Relaxed structures: Mg2Sc2Li

Biaxial strain was applied to Mg2Sc2Li in the (100) plane. Positive strain is tensile. Indices refer to the conventional cell of the ordered crystal (I4/mmm). The atoms and the rest of the lattice relaxed, so that the only stress is the imposed one.

Mg2Sc2Li (I4/mmm), relaxed in r2SCAN (VASP):
{"group": "I4/mmm", "cell": {"a": 3.46, "c": 18.608}, "sites": [["Li", "2a", 0, 0, 0], ["Mg", "4e", 0, 0, 0.2008], ["Sc", "4e", 0, 0, 0.4094]]}

Mg2Sc2Li (I4/mmm), +1% biaxial strain in the (100) plane, relaxed in r2SCAN (VASP):
{"group": "Immm", "cell": {"a": 3.426, "b": 3.494, "c": 18.792}, "sites": [["Li", "2a", 0, 0, 0], ["Mg", "4i", 0, 0, 0.2006], ["Sc", "4i", 0, 0, 0.4095]]}

Mg2Sc2Li (I4/mmm), +1% biaxial strain in the (100) plane, relaxed in PBEsol (VASP):
{"group": "Immm", "cell": {"a": 3.369, "b": 3.437, "c": 18.92}, "sites": [["Li", "2a", 0, 0, 0], ["Mg", "4i", 0, 0, 0.1986], ["Sc", "4i", 0, 0, 0.4111]]}

Mg2Sc2Li (I4/mmm), +2% biaxial strain in the (100) plane, relaxed in r2SCAN (VASP):
{"group": "Immm", "cell": {"a": 3.397, "b": 3.529, "c": 18.978}, "sites": [["Li", "2a", 0, 0, 0], ["Mg", "4i", 0, 0, 0.2003], ["Sc", "4i", 0, 0, 0.4094]]}

Mg2Sc2Li (I4/mmm), +2% biaxial strain in the (100) plane, relaxed in PBEsol (VASP):
{"group": "Immm", "cell": {"a": 3.336, "b": 3.471, "c": 19.107}, "sites": [["Li", "2a", 0, 0, 0], ["Mg", "4i", 0, 0, 0.1983], ["Sc", "4i", 0, 0, 0.4112]]}

Mg2Sc2Li (I4/mmm), +3% biaxial strain in the (100) plane, relaxed in r2SCAN (VASP):
{"group": "Immm", "cell": {"a": 3.369, "b": 3.563, "c": 19.164}, "sites": [["Li", "2a", 0, 0, 0], ["Mg", "4i", 0, 0, 0.2001], ["Sc", "4i", 0, 0, 0.4095]]}

Mg2Sc2Li (I4/mmm), +3% biaxial strain in the (100) plane, relaxed in PBEsol (VASP):
{"group": "Immm", "cell": {"a": 3.304, "b": 3.505, "c": 19.294}, "sites": [["Li", "2a", 0, 0, 0], ["Mg", "4i", 0, 0, 0.198], ["Sc", "4i", 0, 0, 0.4113]]}

Mg2Sc2Li (I4/mmm), +3% biaxial strain in the (100) plane, other dimensions held, relaxed in r2SCAN (VASP):
{"group": "Immm", "cell": {"a": 3.46, "b": 3.563, "c": 19.164}, "sites": [["Li", "2a", 0, 0, 0], ["Mg", "4i", 0, 0, 0.2001], ["Sc", "4i", 0, 0, 0.4092]]}

Mg2Sc2Li (I4/mmm), +3% biaxial strain in the (100) plane, other dimensions held, relaxed in PBEsol (VASP):
{"group": "Immm", "cell": {"a": 3.403, "b": 3.505, "c": 19.294}, "sites": [["Li", "2a", 0, 0, 0], ["Mg", "4i", 0, 0, 0.198], ["Sc", "4i", 0, 0, 0.411]]}
